Computed properties of TaNb2W4Mo (Pmmm)

The starting structure is that of TaW3 (Fm-3m), with 1/2 of the Ta replaced by Mo and 1/3 of the W replaced by Nb in one ordered arrangement.

Method
Structure relaxed by r2SCAN in our DFT code. Relaxed separately: PBEsol (our DFT code), the machine-learned potential SevenNet-0 and AM05 (VASP).

Computing times, on virtual CPUs of a shared AMD EPYC server
Method | k-points | One run
r2SCAN (our DFT code) | 9×9×6 | 73 s on 1 CPU
r2SCAN (VASP) | 9×9×6 | not given
PBEsol (our DFT code) | 9×9×6 | 56 s on 1 CPU
AM05 (VASP) | 9×9×6 | not given
r2SCAN (our DFT code, second run) | 9×9×6 | 56 s on 1 CPU
rMS-RPBEl (VASP) | 9×9×6 | not given
HSE06 (our DFT code) | 7×7×5 | 1.7 min on 6 CPUs
SevenNet-0 | n/a | under 1 s on 1 CPU
One run is the wall time to compute the 8-atom cell from scratch, at fixed geometry with those k-points, plus any analysis of its bands, orbitals and charges, which differs between methods.

The density of states is a broadened average over interpolated bands, and can be 20% or more from the value at the Fermi level itself.

Structure
data_TaNb2W4Mo
_symmetry_space_group_name_H-M 'Pmmm'
_symmetry_Int_Tables_number 47
_cell_length_a 4.525
_cell_length_b 4.543
_cell_length_c 6.426
_cell_angle_alpha 90
_cell_angle_beta 90
_cell_angle_gamma 90
loop_
_atom_site_label
_atom_site_fract_x
_atom_site_fract_y
_atom_site_fract_z
Nb1 0.5 0 0.2463
Mo1 0 0 0
Ta1 0.5 0.5 0.5
W1 0 0.5 0.2472
W2 0 0 0.5
W3 0.5 0.5 0

Properties
Formation energy (eV/atom): r2SCAN gives −0.077, PBEsol gives −0.082, SevenNet-0 gives −0.182, AM05 gives −0.064
Volume per atom (Å³): r2SCAN gives 16.51, PBEsol gives 16.21, SevenNet-0 gives 16.82, AM05 gives 16.10
Bulk modulus (GPa): r2SCAN gives 262, PBEsol gives 268, SevenNet-0 gives 269
Density of states at E_F (states/eV per atom): r2SCAN gives 0.46, PBEsol gives 0.47, AM05 gives 0.47
Shear modulus (GPa): r2SCAN gives 105, PBEsol gives 112, SevenNet-0 gives 45
Debye temperature from elasticity (K): r2SCAN gives 347, PBEsol gives 356, SevenNet-0 gives 230
Highest phonon at Γ (cm⁻¹): PBEsol gives 265, SevenNet-0 gives 212

It has no band gap in r2SCAN. It has none in HSE06 either.

Stability
At 0 K, PBEsol finds no imaginary vibration at the zone centre.